LaRh2O6 (P-31m)

LaRh2O6 was built from LaIr2O6 (P-31m) by replacing Ir by Rh.

Method
We optimised the atoms and lattice with plane-wave r2SCAN in VASP, keeping the symmetry. We then ran the hybrid HSE06 (VASP) on the result. For comparison we relaxed it with PBEsol (GPAW) and the machine-learned potential MACE-MPA-0.

Computing times, on virtual CPUs of a shared Intel Xeon server
Method | k-points | One run
r2SCAN (VASP) | 7×7×7 | not given
PBEsol (GPAW) | 7×7×7 | 1.8 min on 8 CPUs
HSE06 (VASP) | 6×6×6 | not given
MACE-MPA-0 | n/a | under 1 s on 1 CPU
One run is the wall time to compute the 9-atom cell from scratch, at fixed geometry with those k-points, plus any analysis of its bands, orbitals and charges, which differs between methods. HSE06 (VASP) takes its exact exchange from every second k-point along each axis.

r2SCAN tends to overstate a metal's moments. HSE06 tends to make a metal's bands too wide and its moments too large, so a GGA is often nearer to measurement. The density of states is a broadened average over interpolated bands, and can be 20% or more from the value at the Fermi level itself. Bulk LaRh2O6 was computed with parallel spins. At its relaxed geometry under PBEsol, one antiparallel start ends about 50 meV per magnetic atom higher, and no other order was tried.

Properties
Formation energy (eV/atom): r2SCAN gives −1.696, PBEsol gives −1.472, MACE-MPA-0 gives −1.636
Spin moment per atom (μB): r2SCAN gives 0.33, HSE06 gives 0.33, PBEsol gives 0.29
Volume per atom (Å³): r2SCAN gives 13.33, PBEsol gives 13.18, MACE-MPA-0 gives 13.65
Bulk modulus (GPa): MACE-MPA-0 gives 133
Density of states within 0.4 eV of E_F (states/eV per atom): r2SCAN gives 0.46, HSE06 gives 0.18, PBEsol gives 0.68

It has no band gap in r2SCAN, and the states at the Fermi level are mainly Rh d and O p. It has none in HSE06 either.

Stability
At 0 K, MACE-MPA-0 finds no imaginary vibration in a supercell of 72 atoms.

Structure
The crystal is trigonal (P-31m). Its primitive cell in fractional coordinates:
a, b, c = 5.193, 5.193, 5.137 Å; α, β, γ = 90°, 90°, 120°
O 0.3689 0 0.291
O 0.6311 0 0.709
O 0 0.3689 0.291
O 0 0.6311 0.709
O 0.6311 0.6311 0.291
O 0.3689 0.3689 0.709
La 0 0 0
Rh 0.3333 0.6667 0.5
Rh 0.6667 0.3333 0.5